Relaxed structures: Hf2ZrNb2S10

The amount of Sb in a sheet of Hf2ZrNb2S10 was varied, by putting it in place of one S atom (site 6 of 10) in cells of 30 and 15 atoms. In each cell the atoms and the in-plane lattice relaxed.

A sheet of Hf2ZrNb2S10, relaxed in PBEsol:
15
Lattice="15.2254 -0.0008 0 -0.3992 3.4645 0 0 0 16.1271" pbc="T T F"
S 4.142 0.477 6.536
S 6.823 2.541 6.51
S 9.871 1.137 6.617
S 0.83 1.851 6.588
S 12.767 3.226 6.63
Nb 6.155 0.709 8.026
Hf 2.913 2.091 8.016
Hf 0 0 8.078
Zr 11.9 1.371 8.122
Nb 8.681 2.756 8.089
S 2.09 0.241 9.506
S 4.947 2.325 9.49
S 7.997 0.921 9.607
S 14.012 1.615 9.566
S 10.656 2.983 9.617

Sb substituting for S (site 6 of 10) in a sheet of Hf2ZrNb2S10, 5% Sb, relaxed in PBEsol:
30
Lattice="15.1848 0.0134 0 -0.7898 6.907 0 0 0 16.1271" pbc="T T F"
S 4.15 0.462 6.433
S 3.751 3.957 6.44
S 0.768 1.83 6.515
S 6.804 2.557 6.496
S 6.489 6.008 6.478
S 9.87 1.14 6.643
S 9.468 4.619 6.64
S 0.392 5.291 6.575
S 12.73 3.223 6.674
S 12.326 6.678 6.664
Hf 2.827 2.077 7.802
Nb 6.148 0.691 7.914
Nb 5.75 4.238 7.934
Hf 2.521 5.536 7.936
Nb 8.719 2.754 8.082
Hf 14.758 3.472 8.091
Hf 14.384 6.902 8.094
Zr 11.861 1.359 8.182
Zr 11.435 4.837 8.169
Nb 8.208 6.215 8.161
S 2.144 0.29 9.437
S 1.772 3.653 9.435
S 4.471 5.761 9.464
S 7.931 0.968 9.61
S 14.002 1.625 9.594
S 7.545 4.344 9.6
S 13.621 5.076 9.606
S 10.612 2.981 9.666
S 10.244 6.436 9.691
Sb 5.013 2.292 9.97

Sb substituting for S (site 6 of 10) in a sheet of Hf2ZrNb2S10, 10% Sb, relaxed in PBEsol:
15
Lattice="15.2326 0.0095 0 -0.397 3.4457 0 0 0 16.1271" pbc="T T F"
S 4.188 0.483 6.465
S 0.792 1.837 6.486
S 6.845 2.534 6.531
S 9.892 1.14 6.611
S 12.773 3.218 6.607
Hf 2.839 2.073 7.826
Nb 6.178 0.712 7.978
Hf 14.802 3.451 8.039
Zr 11.885 1.37 8.116
Nb 8.7 2.748 8.103
S 2.134 0.246 9.415
S 14.056 1.62 9.547
S 8.017 0.924 9.612
S 10.692 2.978 9.633
Sb 4.891 2.309 10.027
